Relaxed structures: MnPd2

In MnPd2, every Pd atom was replaced by Ni or Rh. Each began in the structure of MnPd2, and the atoms and the lattice relaxed within its symmetry.

MnPd2 (C2/m), spin-polarized, not the ground state, relaxed in r2SCAN (our DFT code):
{"group": "C2/m", "cell": {"a": 8.452, "b": 4.005, "c": 5.46, "beta": 103.34}, "sites": [["Mn", "4i", 0.1565, 0.5, 0.8133], ["Pd", "2a", 0, 0, 0], ["Pd", "2c", 0, 0, 0.5], ["Pd", "4i", 0.1718, 0.5, 0.3168]]}

MnPd2 (C2/m), spin-polarized, not the ground state, relaxed in PBEsol (our DFT code):
{"group": "C2/m", "cell": {"a": 8.414, "b": 3.921, "c": 5.404, "beta": 104.22}, "sites": [["Mn", "4i", 0.1568, 0.5, 0.8148], ["Pd", "2a", 0, 0, 0], ["Pd", "2c", 0, 0, 0.5], ["Pd", "4i", 0.172, 0.5, 0.3179]]}

MnPd2 (C2/m), spin-polarized, not the ground state, relaxed in r2SCAN+rVV10 (our DFT code):
{"group": "C2/m", "cell": {"a": 8.424, "b": 3.981, "c": 5.437, "beta": 103.53}, "sites": [["Mn", "4i", 0.1569, 0.5, 0.814], ["Pd", "2a", 0, 0, 0], ["Pd", "2c", 0, 0, 0.5], ["Pd", "4i", 0.1717, 0.5, 0.3174]]}

MnPd2 (C2/m), spin-polarized, not the ground state, relaxed in HSE06 (our DFT code):
{"group": "C2/m", "cell": {"a": 8.384, "b": 4.091, "c": 5.481, "beta": 101.49}, "sites": [["Mn", "4i", 0.1558, 0.5, 0.8086], ["Pd", "2a", 0, 0, 0], ["Pd", "2c", 0, 0, 0.5], ["Pd", "4i", 0.1715, 0.5, 0.3143]]}

MnPd2 (C2/m), spin-polarized, not the ground state, relaxed in WC (SIESTA):
{"group": "C2/m", "cell": {"a": 8.377, "b": 3.961, "c": 5.408, "beta": 103.49}, "sites": [["Mn", "4i", 0.157, 0.5, 0.8135], ["Pd", "2a", 0, 0, 0], ["Pd", "2c", 0, 0, 0.5], ["Pd", "4i", 0.172, 0.5, 0.3165]]}

MnNi2 (C2/m), spin-polarized, not the ground state, relaxed in r2SCAN (our DFT code):
{"group": "C2/m", "cell": {"a": 7.818, "b": 3.677, "c": 5.003, "beta": 105.17}, "sites": [["Mn", "4i", 0.1554, 0.5, 0.8202], ["Ni", "2a", 0, 0, 0], ["Ni", "2c", 0, 0, 0.5], ["Ni", "4i", 0.1735, 0.5, 0.334]]}

MnNi2 (C2/m), spin-polarized, not the ground state, relaxed in PBEsol (our DFT code):
{"group": "C2/m", "cell": {"a": 7.806, "b": 3.565, "c": 4.956, "beta": 106.52}, "sites": [["Mn", "4i", 0.1564, 0.5, 0.8178], ["Ni", "2a", 0, 0, 0], ["Ni", "2c", 0, 0, 0.5], ["Ni", "4i", 0.171, 0.5, 0.3273]]}

MnNi2 (C2/m), spin-polarized, not the ground state, relaxed in r2SCAN+rVV10 (our DFT code):
{"group": "C2/m", "cell": {"a": 7.792, "b": 3.661, "c": 4.985, "beta": 105.24}, "sites": [["Mn", "4i", 0.1556, 0.5, 0.8203], ["Ni", "2a", 0, 0, 0], ["Ni", "2c", 0, 0, 0.5], ["Ni", "4i", 0.1733, 0.5, 0.3338]]}

MnRh2 (C2/m), spin-polarized, not the ground state, relaxed in PBEsol (our DFT code):
{"group": "C2/m", "cell": {"a": 8.276, "b": 3.756, "c": 5.259, "beta": 106.21}, "sites": [["Mn", "4i", 0.1587, 0.5, 0.821], ["Rh", "2a", 0, 0, 0], ["Rh", "2c", 0, 0, 0.5], ["Rh", "4i", 0.171, 0.5, 0.3232]]}

MnRh2 (C2/m), spin-polarized, not the ground state, relaxed in r2SCAN+rVV10 (our DFT code):
{"group": "C2/m", "cell": {"a": 8.35, "b": 3.834, "c": 5.33, "beta": 105.62}, "sites": [["Mn", "4i", 0.1589, 0.5, 0.8244], ["Rh", "2a", 0, 0, 0], ["Rh", "2c", 0, 0, 0.5], ["Rh", "4i", 0.1711, 0.5, 0.3294]]}

MnRh2 (C2/m), spin-polarized, not the ground state, relaxed in HSE06 (our DFT code):
{"group": "C2/m", "cell": {"a": 8.375, "b": 3.899, "c": 5.387, "beta": 105.37}, "sites": [["Mn", "4i", 0.1581, 0.5, 0.8261], ["Rh", "2a", 0, 0, 0], ["Rh", "2c", 0, 0, 0.5], ["Rh", "4i", 0.1715, 0.5, 0.3363]]}

MnRh2 (C2/m), spin-polarized, not the ground state, relaxed in WC (SIESTA):
{"group": "C2/m", "cell": {"a": 8.316, "b": 3.783, "c": 5.285, "beta": 105.89}, "sites": [["Mn", "4i", 0.1584, 0.5, 0.8213], ["Rh", "2a", 0, 0, 0], ["Rh", "2c", 0, 0, 0.5], ["Rh", "4i", 0.1718, 0.5, 0.3239]]}

MnRh2 (C2/m), held on the lattice of MnPd2, spin-polarized, relaxed in r2SCAN (our DFT code):
{"group": "C2/m", "cell": {"a": 8.454, "b": 4.004, "c": 5.461, "beta": 103.35}, "sites": [["Mn", "4i", 0.1564, 0.5, 0.8239], ["Rh", "2a", 0, 0, 0], ["Rh", "2c", 0, 0, 0.5], ["Rh", "4i", 0.1723, 0.5, 0.3333]]}

MnRh2 (C2/m), held on the lattice of MnPd2, spin-polarized, relaxed in PBEsol (our DFT code):
{"group": "C2/m", "cell": {"a": 8.414, "b": 3.921, "c": 5.404, "beta": 104.22}, "sites": [["Mn", "4i", 0.1562, 0.5, 0.8183], ["Rh", "2a", 0, 0, 0], ["Rh", "2c", 0, 0, 0.5], ["Rh", "4i", 0.1719, 0.5, 0.3257]]}

MnRh2 (C2/m), held on the lattice of MnPd2, spin-polarized, relaxed in r2SCAN+rVV10 (our DFT code):
{"group": "C2/m", "cell": {"a": 8.424, "b": 3.982, "c": 5.437, "beta": 103.52}, "sites": [["Mn", "4i", 0.1569, 0.5, 0.8238], ["Rh", "2a", 0, 0, 0], ["Rh", "2c", 0, 0, 0.5], ["Rh", "4i", 0.1721, 0.5, 0.3325]]}

MnRh2 (C2/m), held on the lattice of MnPd2, spin-polarized, relaxed in HSE06 (our DFT code):
{"group": "C2/m", "cell": {"a": 8.387, "b": 4.09, "c": 5.482, "beta": 101.54}, "sites": [["Mn", "4i", 0.1557, 0.5, 0.8269], ["Rh", "2a", 0, 0, 0], ["Rh", "2c", 0, 0, 0.5], ["Rh", "4i", 0.1745, 0.5, 0.3411]]}
